Computed properties of SrNiCoSn2 (P4/nmm)

SrNiCoSn2 was built from SrNiIrSn2 (P4/nmm) by replacing Ir by Co.

The geometry is from r2SCAN (VASP, 450 eV cutoff) under symmetry constraints. Values from PBEsol (VASP) and the machine-learned potential PET-OMat-S follow a separate relaxation.

Computing times, on virtual CPUs of a shared AMD EPYC server
Method | k-points | One run
r2SCAN (VASP) | 7×7×3 | 4.2 min on 6 CPUs
PBEsol (VASP) | 7×7×3 | 2.9 min on 2 CPUs
PET-OMat-S | n/a | under 1 s on 1 CPU
One run is the wall time to compute the 10-atom cell from scratch, at fixed geometry with those k-points, plus any analysis of its bands, orbitals and charges, which differs between methods.

The properties listed below are for a state with no moment on Co or Ni. The density of states is a broadened average over interpolated bands, and can be 20% or more from the value at the Fermi level itself.

The crystal is tetragonal (P4/nmm). Its primitive cell in fractional coordinates:
a, b, c = 4.527, 4.527, 10.065 Å; α, β, γ = 90°, 90°, 90°
Ni 0 0 0
Ni 0.5 0.5 0
Sr 0.5 0 0.2408
Sr 0 0.5 0.7592
Sn 0 0 0.5
Sn 0.5 0.5 0.5
Sn 0.5 0 0.8795
Sn 0 0.5 0.1205
Co 0.5 0 0.6269
Co 0 0.5 0.3731

At 0 K, PET-OMat-S finds it unstable, with imaginary vibration at the zone centre (down to 29i cm⁻¹).

Property | r2SCAN | PBEsol | PET-OMat-S
Formation energy (eV/atom) | −0.235 | −0.321 | −0.285
Volume per atom (Å³) | 20.63 | 20.12 | 21.02
Density of states at E_F (states/eV per atom) | 0.85 | 0.87 | n/a

It has no band gap in r2SCAN, and the states at the Fermi level are mainly Co d and Ni d.